Computed properties of SrCa2In2As4 (P1)

This crystal was built from Sr3In2As4 (C2/m) by replacing 66.7% of the Sr by Ca in an ordered pattern, then rearranging the Sr and Ca atoms into a pattern of space group P1.

Method
We optimised the atoms and lattice with plane-wave PBEsol in GPAW. We then ran the hybrid HSE06 (VASP) on the result.

Computing times, on virtual CPUs of a shared Intel Xeon server
Method | k-points | One run
PBEsol (GPAW) | 3×3×2 | 5.1 min on 4 CPUs
r2SCAN (VASP) | 3×3×2 | not given
B3PW91 (VASP) | 2×2×1 | not given
HSE06 (VASP) | 2×2×1 | not given
One run is the wall time to compute the 18-atom cell from scratch, at fixed geometry with those k-points, plus any analysis of its bands, orbitals and charges, which differs between methods.

The HSE06 k-mesh misses a band edge, which was reached by a step of 0.12 eV along the PBEsol bands.

Structure
The crystal is triclinic, P1 (No. 1), with a = 7.399 Å, b = 8.497 Å, c = 8.647 Å, α = 75.8°, β = 85.7°, γ = 73.4°. Its sites are As (0.817, 0.139, 0.642), (0.814, 0.631, 0.642), (0.191, 0.864, 0.360), (0.196, 0.362, 0.356), (0.714, 0.300, 0.109), (0.713, 0.790, 0.108), (0.278, 0.694, 0.898), (0.281, 0.216, 0.899); Sr (0.999, 0.001, 0.001), (0.537, 0.920, 0.777); Ca (0.995, 0.501, 0.001), (0.549, 0.414, 0.797), (0.456, 0.086, 0.203), (0.451, 0.586, 0.208); In (0.949, 0.180, 0.343), (0.948, 0.675, 0.342), (0.052, 0.819, 0.658), (0.061, 0.323, 0.656).

Stability
At 0 K, the machine-learned potential PET-OMAD-S finds no imaginary vibration at the zone centre. In PBEsol another ordering, of space group P1, lies 4 meV/atom lower.

Properties
Method | Band gap (eV) | Formation energy (eV/atom) | Volume per atom (Å³)
PBEsol | 0.22 | −0.779 | 28.05
HSE06 | 0.88 | n/a | n/a

The hybrid B3PW91 in the program VASP disagrees on the band gap, giving 1.17 eV.